Relaxed structures: WGeSi

In WGeSi, one Ge atom in 9 was replaced by In or Bi. All runs used one cell of 27 atoms, in which the atoms and the lattice relaxed.

Bi substituting for Ge in WGeSi (I4mm), 1 in 9, relaxed in PBEsol (VASP):
{"group": "I4mm", "cell": {"a": 9.84, "c": 8.132}, "sites": [["Bi", "2a", 0, 0, 0.3286], ["Ge", "8c", 0.1671, 0.1671, 0.8343], ["Ge", "8d", 0, 0.3343, 0.3358], ["Si", "2a", 0, 0, 0.6711], ["Si", "8c", 0.172, 0.172, 0.1555], ["Si", "8d", 0, 0.3344, 0.6632], ["W", "2a", 0, 0, 0.9919], ["W", "8c", 0.1693, 0.1693, 0.5084], ["W", "8d", 0, 0.3339, 0.005]]}
